Relaxed structures: VCrFeSi

Films of VCrFeSi with (110) faces were cut to different thicknesses. Each has the bulk's composition, and bare surfaces. The in-plane lattice was held at the bulk's, and all atoms relaxed.

VCrFeSi (F-43m), spin-polarized, relaxed in r2SCAN (VASP) (doubtful):
{"group": "F-43m", "cell": {"a": 5.666}, "sites": [["Cr", "4c", 0.25, 0.25, 0.25], ["Fe", "4d", 0.25, 0.25, 0.75], ["Si", "4b", 0, 0, 0.5], ["V", "4a", 0, 0, 0]]}

The (110) surface of VCrFeSi (F-43m), 4.0 Å film, spin-polarized, relaxed in PBEsol (GPAW) (doubtful):
8
Lattice="5.6473 0 0 0 3.9932 0 0 0 14.991" pbc="T T F"
Cr 4.322 0 6.439
Si 0.09 1.997 6.432
V 2.702 1.997 6.544
Fe 1.357 0 6.683
Fe 4.18 1.997 8.308
V 5.526 0 8.447
Si 2.914 0 8.559
Cr 1.498 1.997 8.552

The (110) surface of VCrFeSi (F-43m), 4.0 Å film, spin-polarized, relaxed in r2SCAN (VASP) (doubtful):
8
Lattice="5.6662 0 0 0 4.0066 0 0 0 14.991" pbc="T T F"
Cr 4.333 0 6.372
Si 0.09 2.003 6.449
V 2.721 2.003 6.459
Fe 1.356 0 6.67
Fe 4.189 2.003 8.321
Si 2.923 0 8.542
V 5.554 0 8.532
Cr 1.499 2.003 8.619

The (110) surface of VCrFeSi (F-43m), 6.0 Å film, spin-polarized, relaxed in PBEsol (GPAW):
12
Lattice="5.6473 0 0 0 3.9932 0 0 0 16.982" pbc="T T F"
Si 0.064 1.997 6.402
Cr 4.287 0 6.45
V 2.734 1.997 6.533
Fe 1.385 0 6.633
Si 2.856 0 8.491
V 5.614 0 8.491
Cr 1.431 1.997 8.491
Fe 4.22 1.997 8.491
Fe 1.385 0 10.349
V 2.734 1.997 10.449
Cr 4.287 0 10.532
Si 0.064 1.997 10.58

The (110) surface of VCrFeSi (F-43m), 6.0 Å film, spin-polarized, relaxed in r2SCAN (VASP) (doubtful):
12
Lattice="5.6662 0 0 0 4.0066 0 0 0 16.982" pbc="T T F"
Cr 4.288 0 6.266
Si 0.052 2.003 6.404
V 2.747 2.003 6.479
Fe 1.392 0 6.581
Si 2.919 0 8.491
V 5.589 0 8.491
Cr 1.448 2.003 8.491
Fe 4.25 2.003 8.491
Fe 1.392 0 10.401
V 2.747 2.003 10.503
Si 0.052 2.003 10.578
Cr 4.288 0 10.716

The (110) surface of VCrFeSi (F-43m), 8.0 Å film, spin-polarized, relaxed in PBEsol (GPAW):
16
Lattice="5.6473 0 0 0 3.9932 0 0 0 18.973" pbc="T T F"
Cr 4.274 0 6.438
Si 0.053 1.997 6.408
V 2.724 1.997 6.52
Fe 1.388 0 6.637
Si 2.851 0 8.496
V 5.641 0 8.501
Cr 1.431 1.997 8.482
Fe 4.229 1.997 8.46
Fe 1.405 0 10.513
Cr 4.254 0 10.491
Si 0.027 1.997 10.477
V 2.817 1.997 10.472
Fe 4.212 1.997 12.336
V 5.547 0 12.453
Cr 1.45 1.997 12.535
Si 2.877 0 12.565

The (110) surface of VCrFeSi (F-43m), 8.0 Å film, spin-polarized, relaxed in r2SCAN (VASP) (doubtful):
16
Lattice="5.6662 0 0 0 4.0066 0 0 0 18.973" pbc="T T F"
Cr 4.278 0 6.323
Si 0.027 2.003 6.398
V 2.73 2.003 6.435
Fe 1.385 0 6.59
Si 2.884 0 8.478
V 5.652 0 8.466
Cr 1.451 2.003 8.465
Fe 4.257 2.003 8.48
Fe 1.424 0 10.493
Cr 4.284 0 10.508
Si 0.051 2.003 10.495
V 2.819 2.003 10.507
Fe 4.218 2.003 12.383
V 5.563 0 12.538
Si 2.86 0 12.575
Cr 1.445 2.003 12.65
